Relaxed structures: Zr2PtPdCu2In2

One point defect at a time was put into Zr2PtPdCu2In2: Zr-on-Pd antisite; In-on-Pd antisite. The perfect cell has 32 atoms. Its lattice was held, and the atoms relaxed.

A neutral Zr-on-Pd antisite in Zr2PtPdCu2In2 (P-4m2), 32-atom cell, relaxed in r2SCAN:
{"group": "I-4m2", "cell": {"a": 9.174, "c": 13.065}, "sites": [["Cu", "2c", 0, 0.5, 0.25], ["Cu", "2d", 0, 0.5, 0.75], ["Cu", "4e", 0, 0, 0.2409], ["Cu", "8g", 0.2416, 0.2416, 0], ["In", "8i", 0, 0.2458, 0.3795], ["In", "8i", 0, 0.256, 0.8745], ["Pd", "2b", 0, 0, 0.5], ["Pd", "4f", 0, 0.5, 0.5002], ["Pt", "8h", 0.2497, 0.2503, 0.75], ["Zr", "2a", 0, 0, 0], ["Zr", "8i", 0, 0.2496, 0.6269], ["Zr", "8i", 0, 0.2614, 0.1325]]}

A neutral Zr-on-Pd antisite in Zr2PtPdCu2In2 (P-4m2), 32-atom cell, relaxed in PBEsol:
{"group": "I-4m2", "cell": {"a": 9.111, "c": 12.978}, "sites": [["Cu", "2c", 0, 0.5, 0.25], ["Cu", "2d", 0, 0.5, 0.75], ["Cu", "4e", 0, 0, 0.2418], ["Cu", "8g", 0.2426, 0.2426, 0], ["In", "8i", 0, 0.2461, 0.3793], ["In", "8i", 0, 0.2562, 0.8743], ["Pd", "2b", 0, 0, 0.5], ["Pd", "4f", 0, 0.5, 0.0001], ["Pt", "8h", 0.2498, 0.2502, 0.25], ["Zr", "2a", 0, 0, 0], ["Zr", "8i", 0, 0.2498, 0.6267], ["Zr", "8i", 0, 0.2602, 0.1315]]}

A neutral In-on-Pd antisite in Zr2PtPdCu2In2 (P-4m2), 32-atom cell, relaxed in r2SCAN:
{"group": "I-4m2", "cell": {"a": 9.174, "c": 13.065}, "sites": [["Cu", "2c", 0, 0.5, 0.25], ["Cu", "2d", 0, 0.5, 0.75], ["Cu", "4e", 0, 0, 0.2475], ["Cu", "8g", 0.2478, 0.2478, 0], ["In", "2a", 0, 0, 0], ["In", "8i", 0, 0.2478, 0.3786], ["In", "8i", 0, 0.2594, 0.8733], ["Pd", "2b", 0, 0, 0.5], ["Pd", "4f", 0, 0.5, 0.5006], ["Pt", "8h", 0.249, 0.251, 0.75], ["Zr", "8i", 0, 0.2477, 0.6258], ["Zr", "8i", 0, 0.2594, 0.1317]]}

A neutral In-on-Pd antisite in Zr2PtPdCu2In2 (P-4m2), 32-atom cell, relaxed in PBEsol:
{"group": "I-4m2", "cell": {"a": 9.111, "c": 12.978}, "sites": [["Cu", "2c", 0, 0.5, 0.25], ["Cu", "2d", 0, 0.5, 0.75], ["Cu", "4e", 0, 0, 0.2475], ["Cu", "8g", 0.2479, 0.2479, 0], ["In", "2a", 0, 0, 0], ["In", "8i", 0, 0.2479, 0.3785], ["In", "8i", 0, 0.2594, 0.8732], ["Pd", "2b", 0, 0, 0.5], ["Pd", "4f", 0, 0.5, 0.5003], ["Pt", "8h", 0.2493, 0.2507, 0.75], ["Zr", "8i", 0, 0.2478, 0.6256], ["Zr", "8i", 0, 0.259, 0.1312]]}
